Relaxed structures: MgZn3Se2Te2

In MgZn3Se2Te2, every Zn atom was replaced by Mn, Cd or Hg. Each began in the structure of MgZn3Se2Te2, and the atoms and the lattice relaxed within its symmetry.

MgZn3Se2Te2 (P3m1), relaxed in r2SCAN (VASP):
{"group": "P3m1", "cell": {"a": 4.206, "c": 13.974}, "sites": [["Mg", "1b", "1/3", "2/3", 0.5024], ["Se", "1b", "1/3", "2/3", 0.177], ["Se", "1c", "2/3", "1/3", 0.9481], ["Te", "1b", "1/3", "2/3", 0.7022], ["Te", "1c", "2/3", "1/3", 0.4181], ["Zn", "1b", "1/3", "2/3", 0.0009], ["Zn", "1c", "2/3", "1/3", 0.2289], ["Zn", "1c", "2/3", "1/3", 0.7724]]}

MgZn3Se2Te2 (P3m1), relaxed in PBEsol (VASP):
{"group": "P3m1", "cell": {"a": 4.177, "c": 13.932}, "sites": [["Mg", "1b", "1/3", "2/3", 0.5032], ["Se", "1b", "1/3", "2/3", 0.1767], ["Se", "1c", "2/3", "1/3", 0.9484], ["Te", "1b", "1/3", "2/3", 0.7031], ["Te", "1c", "2/3", "1/3", 0.4167], ["Zn", "1b", "1/3", "2/3", 0.0006], ["Zn", "1c", "2/3", "1/3", 0.2284], ["Zn", "1c", "2/3", "1/3", 0.773]]}

MgMn3Se2Te2 (P3m1), spin-polarized, relaxed in PBEsol (VASP):
{"group": "P3m1", "cell": {"a": 4.321, "c": 13.911}, "sites": [["Mg", "1b", "1/3", "2/3", 0.4993], ["Mn", "1b", "1/3", "2/3", 0.9988], ["Mn", "1c", "2/3", "1/3", 0.225], ["Mn", "1c", "2/3", "1/3", 0.7727], ["Se", "1b", "1/3", "2/3", 0.1806], ["Se", "1c", "2/3", "1/3", 0.953], ["Te", "1b", "1/3", "2/3", 0.7009], ["Te", "1c", "2/3", "1/3", 0.4197]]}

MgCd3Se2Te2 (P3m1), relaxed in r2SCAN (VASP):
{"group": "P3m1", "cell": {"a": 4.475, "c": 14.61}, "sites": [["Cd", "1b", "1/3", "2/3", 0.9999], ["Cd", "1c", "2/3", "1/3", 0.2371], ["Cd", "1c", "2/3", "1/3", 0.7641], ["Mg", "1b", "1/3", "2/3", 0.4984], ["Se", "1b", "1/3", "2/3", 0.1825], ["Se", "1c", "2/3", "1/3", 0.9461], ["Te", "1b", "1/3", "2/3", 0.69], ["Te", "1c", "2/3", "1/3", 0.4319]]}

MgCd3Se2Te2 (P3m1), relaxed in PBEsol (VASP):
{"group": "P3m1", "cell": {"a": 4.439, "c": 14.524}, "sites": [["Cd", "1b", "1/3", "2/3", 0.9998], ["Cd", "1c", "2/3", "1/3", 0.2364], ["Cd", "1c", "2/3", "1/3", 0.7648], ["Mg", "1b", "1/3", "2/3", 0.4989], ["Se", "1b", "1/3", "2/3", 0.1822], ["Se", "1c", "2/3", "1/3", 0.9463], ["Te", "1b", "1/3", "2/3", 0.6912], ["Te", "1c", "2/3", "1/3", 0.4304]]}

MgHg3Se2Te2 (P3m1), relaxed in r2SCAN (VASP):
{"group": "P3m1", "cell": {"a": 4.496, "c": 14.69}, "sites": [["Hg", "1b", "1/3", "2/3", 0.9994], ["Hg", "1c", "2/3", "1/3", 0.2394], ["Hg", "1c", "2/3", "1/3", 0.7627], ["Mg", "1b", "1/3", "2/3", 0.4978], ["Se", "1b", "1/3", "2/3", 0.1829], ["Se", "1c", "2/3", "1/3", 0.9448], ["Te", "1b", "1/3", "2/3", 0.6893], ["Te", "1c", "2/3", "1/3", 0.4339]]}

MgHg3Se2Te2 (P3m1), relaxed in PBEsol (VASP):
{"group": "P3m1", "cell": {"a": 4.461, "c": 14.603}, "sites": [["Hg", "1b", "1/3", "2/3", 0.9992], ["Hg", "1c", "2/3", "1/3", 0.2386], ["Hg", "1c", "2/3", "1/3", 0.7633], ["Mg", "1b", "1/3", "2/3", 0.4985], ["Se", "1b", "1/3", "2/3", 0.1825], ["Se", "1c", "2/3", "1/3", 0.9451], ["Te", "1b", "1/3", "2/3", 0.6905], ["Te", "1c", "2/3", "1/3", 0.4323]]}

MgMn3Se2Te2 (P3m1), held on the lattice of MgZn3Se2Te2, spin-polarized, relaxed in r2SCAN (VASP):
{"group": "P3m1", "cell": {"a": 4.207, "c": 13.973}, "sites": [["Mg", "1b", "1/3", "2/3", 0.5005], ["Mn", "1b", "1/3", "2/3", 0.001], ["Mn", "1c", "2/3", "1/3", 0.2298], ["Mn", "1c", "2/3", "1/3", 0.7721], ["Se", "1b", "1/3", "2/3", 0.1803], ["Se", "1c", "2/3", "1/3", 0.9503], ["Te", "1b", "1/3", "2/3", 0.6947], ["Te", "1c", "2/3", "1/3", 0.4215]]}

MgMn3Se2Te2 (P3m1), held on the lattice of MgZn3Se2Te2, spin-polarized, relaxed in PBEsol (VASP):
{"group": "P3m1", "cell": {"a": 4.178, "c": 13.929}, "sites": [["Mg", "1b", "1/3", "2/3", 0.5013], ["Mn", "1b", "1/3", "2/3", 0.0004], ["Mn", "1c", "2/3", "1/3", 0.2269], ["Mn", "1c", "2/3", "1/3", 0.775], ["Se", "1b", "1/3", "2/3", 0.1794], ["Se", "1c", "2/3", "1/3", 0.9515], ["Te", "1b", "1/3", "2/3", 0.6982], ["Te", "1c", "2/3", "1/3", 0.4172]]}
